Relaxed structures: BiSbTe4

In BiSbTe4, every Sb atom was replaced by V or Ta. Each began in the structure of BiSbTe4, and the atoms and the lattice relaxed within its symmetry.

BiSbTe4 (C2/m), relaxed in PBE (CP2K):
{"group": "C2/m", "cell": {"a": 7.338, "b": 4.549, "c": 12.332, "beta": 90.99}, "sites": [["Bi", "2b", 0, 0.5, 0], ["Sb", "2c", 0, 0, 0.5], ["Te", "4i", 0.146, 0.5, 0.3539], ["Te", "4i", 0.1565, 0, 0.1542]]}

BiTaTe4 (R-3m), relaxed in PBE (CP2K):
{"group": "R-3m", "cell": {"a": 3.947, "c": 43.885}, "sites": [["Bi", "3a", 0, 0, 0], ["Ta", "3b", 0, 0, 0.5], ["Te", "6c", 0, 0, 0.1273], ["Te", "6c", 0, 0, 0.2855]]}
